Computed properties of AuCuFe2O4 (P-6m2)

AuCuFe2O4 was derived from AgCuFe2O4 (P-6m2) by replacing Ag by Au.

Method
VASP relaxed the cell in r2SCAN, with PBE PAW potentials (O, Fe, Cu, Au), a 520 eV cutoff, Gaussian smearing of 0.1 eV. That geometry also served for the hybrid HSE06 (VASP). A copy was also relaxed with PBEsol (VASP).

Computing times, on virtual CPUs of a shared AMD EPYC server
Method | k-points | One run
r2SCAN (VASP) | 15×15×3 | not given
r2SCAN (GPAW) | 15×15×3 | 5.7 min on 8 CPUs
PBEsol (VASP) | 15×15×3 | not given
SCAN+rVV10 (VASP) | 15×15×3 | not given
HSE06 (VASP) | 8×8×2 | not given
PBEsol+DMFT (w2dynamics) | 20×20×4 | not given
One run is the wall time to compute the 8-atom cell from scratch, at fixed geometry with those k-points, plus any analysis of its bands, orbitals and charges, which differs between methods. DMFT's k-points and times are for primitive cells, which can have fewer atoms, and one run covers its bands and all the iterations of its loop.

A machine-learned potential finds that this structure, once disturbed, distorts and gains at least 10 meV per atom. The density of states is a broadened average over interpolated bands, and can be 20% or more from the value at the Fermi level itself. The spins were started parallel, and another order may lie lower.

Structure
The crystal is hexagonal (P-6m2). Its primitive cell in extended XYZ format, in Å:
8
Lattice="3.0316 0 0 -1.5158 2.6254 0 0 0 11.9211" pbc="T T T"
O 0 0 2.056
O 0 0 9.865
O 0 1.75 4.134
O 0 1.75 7.787
Fe 1.516 0.875 3.094
Fe 1.516 0.875 8.827
Cu 0 1.75 5.961
Au 0 0 0

Stability
At 0 K, the machine-learned potential SevenNet-l3i5 finds no imaginary vibration in a supercell of 32 atoms.

Properties
Property | r2SCAN | HSE06 | PBEsol
Band gap (eV) | 0.04 | 1.00 | 0.00
Formation energy (eV/atom) | −1.143 | n/a | n/a
Spin moment per atom (μB) | 1.25 | 1.25 | 0.26
Volume per atom (Å³) | 11.86 | n/a | n/a
Density of states at E_F (states/eV per atom) | n/a | n/a | 0.87

The r2SCAN gap is so narrow that the bands may be crossed or inverted. SCAN+rVV10 in the program VASP disagrees on the density of states at E_F, giving 0.32 states/eV per atom. Dynamical mean-field theory (PBEsol+DMFT in w2dynamics; U = 7.2 eV and J = 0.82 eV on Fe d; a static U of 8 eV on O p) describes the paramagnet at 600 K. Such results depend on U and J, and a gap is typically 0.6 eV off. The paramagnet is an insulator, whose states are 11% Fe d just below the gap and 4% just above. It has a gap of about 2.2 eV and unscreened d moments of up to 4.7 μB.